Relaxed structures: B2NAs

In B2NAs, every As atom was replaced by P or Sb. Each began in the structure of B2NAs, and the atoms and the lattice relaxed within its symmetry.

B2NAs (P-6m2), unstable to distortion according to a learned potential, relaxed in rVV10:
{"group": "P-6m2", "cell": {"a": 3.06, "c": 6.876}, "sites": [["As", "1c", "1/3", "2/3", 0], ["B", "1e", "2/3", "1/3", 0], ["B", "1f", "2/3", "1/3", 0.5], ["N", "1b", 0, 0, 0.5]]}

B2NSb (P-6m2), unstable to distortion according to a learned potential, relaxed in rVV10:
{"group": "P-6m2", "cell": {"a": 3.368, "c": 6.664}, "sites": [["B", "1e", "2/3", "1/3", 0], ["B", "1f", "2/3", "1/3", 0.5], ["N", "1b", 0, 0, 0.5], ["Sb", "1c", "1/3", "2/3", 0]]}

B2NSb (P-6m2), held on the lattice of B2NAs, relaxed in rVV10:
{"group": "P-6m2", "cell": {"a": 3.06, "c": 6.875}, "sites": [["B", "1e", "2/3", "1/3", 0], ["B", "1f", "2/3", "1/3", 0.5], ["N", "1b", 0, 0, 0.5], ["Sb", "1c", "1/3", "2/3", 0]]}
